AlVRe2 (F-43m)

AlVRe2 was derived from TaW3 (Fm-3m) by replacing Ta by Al, then replacing W by Re, then replacing 33.3% of the Re by V in an ordered pattern.

Method
The geometry is from PBEsol (Quantum ESPRESSO, 45 Ry cutoff) under symmetry constraints. Values from the machine-learned potential PET-OMAD-S follow a separate relaxation.

Computing times, on virtual CPUs of a shared server
Method | k-points | One run
PBEsol (Quantum ESPRESSO) | 11×11×11 | 93 s on 1 CPU
MS2 (GPAW) | 11×11×11 | not given
PET-OMAD-S | n/a | under 1 s on 1 CPU
One run is the wall time to compute the 4-atom cell from scratch, at fixed geometry with those k-points, plus any analysis of its bands, orbitals and charges, which differs between methods.

The density of states is a broadened average over interpolated bands, and can be 20% or more from the value at the Fermi level itself.

Structure
The crystal is cubic, F-43m (No. 216), with a = 6.069 Å. Its sites are Al 4a (0, 0, 0); V 4d (1/4, 1/4, 3/4); Re 4c (1/4, 1/4, 1/4), 4b (0, 0, 1/2).

Properties
Property | Method and value
Formation energy (eV/atom) | PBEsol gives −0.113, PET-OMAD-S gives −0.109
Volume per atom (Å³) | PBEsol gives 13.97, PET-OMAD-S gives 13.96
Bulk modulus (GPa) | PET-OMAD-S gives 257
Density of states within 0.4 eV of E_F (states/eV per atom) | PBEsol gives 0.89

It has no band gap in PBEsol, and the states at the Fermi level are mainly V d and Re d.

Stability
At 0 K, PBEsol finds no imaginary vibration at the zone centre. Its PBEsol energy of mixing from AlRe3 and AlV3 in the Fm-3m structure is −96 meV/atom.